Relaxed structures: MgCdSn2O6

In MgCdSn2O6, one Mg atom in 4 was replaced by Cu or Ag. All runs used one cell of 40 atoms, in which the atoms and the lattice relaxed.

Cu substituting for Mg in MgCdSn2O6 (R3), 1 in 4, spin-polarized, relaxed in PBE (VASP):
{"group": "R3", "cell": {"a": 10.92, "c": 14.642}, "sites": [["Cd", "3a", 0, 0, 0.6297], ["Cd", "9b", 0.1664, 0.8327, 0.9636], ["Cu", "3a", 0, 0, 0.3586], ["Mg", "9b", 0.1667, 0.8332, 0.6908], ["O", "9b", 0.0013, 0.8451, 0.7565], ["O", "9b", 0.0017, 0.3451, 0.7566], ["O", "9b", 0.0102, 0.8321, 0.0901], ["O", "9b", 0.0132, 0.2004, 0.5822], ["O", "9b", 0.0135, 0.7011, 0.5823], ["O", "9b", 0.0197, 0.1541, 0.2484], ["O", "9b", 0.1665, 0.6781, 0.0892], ["O", "9b", 0.1798, 0.0337, 0.9159], ["Sn", "3a", 0, 0, 0.1502], ["Sn", "3a", 0, 0, 0.847], ["Sn", "9b", 0.1662, 0.3338, 0.4824], ["Sn", "9b", 0.1667, 0.833, 0.1801]]}

Ag substituting for Mg in MgCdSn2O6 (R3), 1 in 4, spin-polarized, relaxed in PBE (VASP):
{"group": "R3", "cell": {"a": 10.965, "c": 14.811}, "sites": [["Ag", "3a", 0, 0, 0.3593], ["Cd", "3a", 0, 0, 0.6319], ["Cd", "9b", 0.0025, 0.5024, 0.6313], ["Mg", "9b", 0.0008, 0.5006, 0.3589], ["O", "9b", 0.0025, 0.8469, 0.7585], ["O", "9b", 0.0102, 0.8326, 0.0891], ["O", "9b", 0.0111, 0.3349, 0.0895], ["O", "9b", 0.0125, 0.7007, 0.5836], ["O", "9b", 0.0129, 0.1989, 0.5808], ["O", "9b", 0.014, 0.155, 0.2419], ["O", "9b", 0.1536, 0.6778, 0.0898], ["O", "9b", 0.1794, 0.0344, 0.9168], ["Sn", "3a", 0, 0, 0.1471], ["Sn", "3a", 0, 0, 0.8477], ["Sn", "9b", 0.1663, 0.833, 0.1797], ["Sn", "9b", 0.1678, 0.3362, 0.4848]]}
